Relaxed structures: K2PdC2

In K2PdC2, every K atom was replaced by Rb or Cs. Each began in the structure of K2PdC2, and the atoms and the lattice relaxed within its symmetry.

K2PdC2 (P-3m1), relaxed in LDA (Quantum ESPRESSO):
{"group": "P-3m1", "cell": {"a": 4.937, "c": 5.192}, "sites": [["C", "2c", 0, 0, 0.3785], ["K", "2d", "1/3", "2/3", 0.2782], ["Pd", "1a", 0, 0, 0]]}

Cs2PdC2 (P-3m1), relaxed in LDA (Quantum ESPRESSO):
{"group": "P-3m1", "cell": {"a": 5.439, "c": 5.209}, "sites": [["C", "2c", 0, 0, 0.3789], ["Cs", "2d", "1/3", "2/3", 0.2723], ["Pd", "1a", 0, 0, 0]]}

Rb2PdC2 (P-3m1), held on the lattice of K2PdC2, relaxed in LDA (Quantum ESPRESSO):
{"group": "P-3m1", "cell": {"a": 4.937, "c": 5.193}, "sites": [["C", "2c", 0, 0, 0.379], ["Pd", "1a", 0, 0, 0], ["Rb", "2d", "1/3", "2/3", 0.2804]]}
